Relaxed structures: LaScNi2Ga2

Films of LaScNi2Ga2 were cut with (10-10) or (11-20) faces. Each has the bulk's composition, and bare surfaces. The in-plane lattice was held at the bulk's, and all atoms relaxed.

The (10-10) surface of LaScNi2Ga2 (P-3m1), 11.0 Å film, relaxed in r2SCAN:
18
Lattice="4.2743 0 0 0 6.9687 0 0 0 22.8216" pbc="T T F"
Ga 0 2.348 6.477
Ni 0 4.68 6.723
La 2.137 0.108 7.675
Sc 2.137 3.594 7.836
Ni 0 2.127 8.91
Ga 0 4.974 9.029
Ga 2.137 2.089 10.161
Ni 2.137 4.845 10.204
La 0 0 11.411
Sc 0 3.484 11.411
Ni 2.137 2.124 12.618
Ga 2.137 4.88 12.661
Ga 0 1.995 13.793
Ni 0 4.841 13.911
Sc 2.137 3.375 14.986
La 2.137 6.86 15.147
Ni 0 2.288 16.098
Ga 0 4.62 16.345

The (10-10) surface of LaScNi2Ga2 (P-3m1), 11.0 Å film, relaxed in PBEsol:
18
Lattice="4.2528 0 0 0 6.8166 0 0 0 22.8216" pbc="T T F"
Ga 0 2.285 6.461
Ni 0 4.624 6.731
La 2.126 0.092 7.704
Sc 2.126 3.513 7.824
Ni 0 2.046 8.913
Ga 0 4.863 9.041
Ga 2.126 2.036 10.162
Ni 2.126 4.753 10.206
La 0 0 11.411
Sc 0 3.408 11.411
Ni 2.126 2.064 12.616
Ga 2.126 4.78 12.659
Ga 0 1.953 13.781
Ni 0 4.77 13.909
Sc 2.126 3.303 14.998
La 2.126 6.725 15.118
Ni 0 2.193 16.09
Ga 0 4.532 16.36

The (11-20) surface of LaScNi2Ga2 (P-3m1), 8.5 Å film, relaxed in r2SCAN:
24
Lattice="6.9687 0 0 0 7.4033 0 0 0 19.3794" pbc="T T F"
Ga 4.89 1.209 6.444
Ga 2.078 6.195 6.444
La 0 3.702 6.634
Sc 3.484 3.702 6.637
Ni 2.549 1.094 6.688
Ni 4.42 6.31 6.688
La 0 0 8.632
Ga 2.037 2.428 8.621
Ni 4.862 2.5 8.567
Ni 2.107 4.903 8.567
Ga 4.932 4.975 8.621
Sc 3.484 0 8.749
Sc 3.484 3.702 10.631
La 0 3.702 10.747
Ni 2.107 1.201 10.813
Ga 4.932 1.274 10.758
Ga 2.037 6.13 10.758
Ni 4.862 6.202 10.813
La 0 0 12.746
Sc 3.484 0 12.742
Ni 4.42 2.608 12.692
Ni 2.549 4.795 12.692
Ga 2.078 2.493 12.935
Ga 4.89 4.91 12.935

The (11-20) surface of LaScNi2Ga2 (P-3m1), 8.5 Å film, relaxed in PBEsol:
24
Lattice="6.8166 0 0 0 7.3661 0 0 0 19.3794" pbc="T T F"
Ga 4.745 1.195 6.415
Ga 2.072 6.171 6.415
Sc 3.408 3.683 6.64
Ni 2.365 1.146 6.695
La 0 3.683 6.652
Ni 4.452 6.22 6.695
La 0 0 8.587
Ni 4.776 2.478 8.567
Ni 2.04 4.888 8.567
Sc 3.408 0 8.691
Ga 1.99 2.441 8.668
Ga 4.827 4.925 8.668
Ga 4.827 1.242 10.711
Sc 3.408 3.683 10.688
Ga 1.99 6.124 10.711
Ni 2.04 1.205 10.812
La 0 3.683 10.792
Ni 4.776 6.161 10.812
La 0 0 12.727
Sc 3.408 0 12.739
Ni 4.452 2.537 12.685
Ni 2.365 4.829 12.685
Ga 2.072 2.488 12.964
Ga 4.745 4.878 12.964
